TmGdFe8B2 (P6/mmm)

The starting structure is that of TmFe4B (P6/mmm), with the Tm on one of its sites replaced by Gd.

VASP relaxed the atoms and the lattice in PBE+U, with PBE PAW potentials (B, Fe_pv, Gd, Tm_3), a 520 eV cutoff, Gaussian smearing of 0.1 eV, U = 6 eV on Gd f and 6×6×4 k-points along the computed cell's own vectors. The spins are collinear and spin–orbit coupling is left out, so no moment has an orbital part. An atom's moment is the part within a sphere round it, so the atoms' moments needn't add up to the cell's. In a test, such moments on V to Ni lay typically 0.2 to 0.4 μB from measured ordered moments. In a test, a search of spin orders like the one below ended with antiparallel spins for three in four known antiferromagnets, and with parallel ones for seven in eight ferromagnets.

Computing times, on virtual CPUs of a shared server
Method | k-points | Work | Runs | Total CPU time
PBE+U (VASP) | 6×6×4 | 1 cell of 12 atoms, relaxed | 5 | 11 h
A total includes any relaxation, mostly from another method's geometry, and further runs for band edges, spin states, other properties or references, whose cells and meshes can differ.

The 4f electrons of Tm are frozen in the core, as in Tm³⁺, so no computed moment includes theirs. By Hund's rules the free ion has 7 μB, from spin and orbit together, and a crystal's field can lower that. The PBE+U formation energy is against the pure elements, each relaxed by the same method, and has no fitted corrections. In a test on known compounds, such values lay typically 0.05 eV per atom from measured enthalpies, and over 0.18 in one case of ten. It doesn't show whether the crystal is stable against other compounds.

The crystal is hexagonal (P6/mmm). Its 12-atom cell in fractional coordinates:
a, b, c = 5.053, 5.053, 7.041 Å; α, β, γ = 90°, 90°, 120°
B 0.6667 0.3333 0.5
B 0.3333 0.6667 0.5
Fe 0.6667 0.3333 0
Fe 0.3333 0.6667 0
Fe 0.5 0.5 0.715
Fe 0.5 0 0.715
Fe 0 0.5 0.715
Fe 0.5 0.5 0.285
Fe 0.5 0 0.285
Fe 0 0.5 0.285
Gd 0 0 0.5
Tm 0 0 0

Spin moments in μB, without the 4f electrons of Tm, in the same order of atoms:
PBE+U: −0.12 −0.12 2.48 2.48 1.97 1.97 1.97 1.97 1.97 1.97 −7.05 −0.41

Property | Method and value
Net spin moment of the 12-atom cell, without the 4f electrons of Tm | PBE+U gives 8.27 μB
Formation energy | PBE+U gives −0.226 eV/atom
Volume | PBE+U gives 12.98 Å³ per atom

In PBE+U the state given has antiparallel spins that don't cancel, and no gap or one of under 0.1 eV. Its spins started with sizes of 3 μB on Fe and 7 μB on Gd. The crystal was first relaxed from a start with the spin of Gd opposed to those of the 3d metals, and two other patterns of signs were then tried at that geometry. The first state is the one given. The nearest other had antiparallel spins that don't cancel, with a net moment of 22.54 μB for this cell, and lay 28 meV per atom of Fe or Gd above it. An order that wasn't tried may lie lower. The relaxation kept the symmetry of the atoms and their starting spins. Any distortions of under 0.02 Å were then averaged out.